Crystal record: Ta2ReMoSe8 (P3m1)

Ta2ReMoSe8 was modelled from Ta2WMoSe8 (P3m1; itself made from WSe2 by substitution) by replacing W by Re.

We optimised the atoms and lattice with plane-wave PBE+D3(BJ) in GPAW, keeping the symmetry.

Computing times, on virtual CPUs of a shared server
Method | k-points | One run
PBE+D3(BJ) (GPAW) | 12×12×2 | 16 min on 8 CPUs
One run is the wall time to compute the 12-atom cell from scratch, at fixed geometry with those k-points, plus any analysis of its bands, orbitals and charges, which differs between methods.

A machine-learned potential finds that this structure, once disturbed, distorts and gains at least 15 meV per atom. The density of states is a broadened average over interpolated bands, and can be 20% or more from the value at the Fermi level itself. The spins were started parallel, and another order may lie lower.

data_Ta2ReMoSe8
_symmetry_space_group_name_H-M 'P3m1'
_symmetry_Int_Tables_number 156
_cell_length_a 3.369
_cell_length_b 3.369
_cell_length_c 24.946
_cell_angle_alpha 90
_cell_angle_beta 90
_cell_angle_gamma 120
loop_
_atom_site_label
_atom_site_fract_x
_atom_site_fract_y
_atom_site_fract_z
Se1 0.3333 0.6667 0.4424
Se2 0.6667 0.3333 0.1883
Se3 0.3333 0.6667 0.3061
Se4 0.6667 0.3333 0.0567
Se5 0.3333 0.6667 0.9383
Se6 0.6667 0.3333 0.6971
Se7 0.3333 0.6667 0.8103
Se8 0.6667 0.3333 0.5609
Mo1 0.3333 0.6667 0.1223
Ta1 0.6667 0.3333 0.3743
Ta2 0.3333 0.6667 0.6287
Re1 0.6667 0.3333 0.8747

Property | PBE+D3(BJ)
Formation energy (eV/atom) | −0.600
Spin moment per atom (μB) | 0.04
Volume per atom (Å³) | 20.43
Density of states within 0.4 eV of E_F (states/eV per atom) | 0.52

It has no band gap in PBE+D3(BJ), and the states at the Fermi level are mainly Ta d and Re d.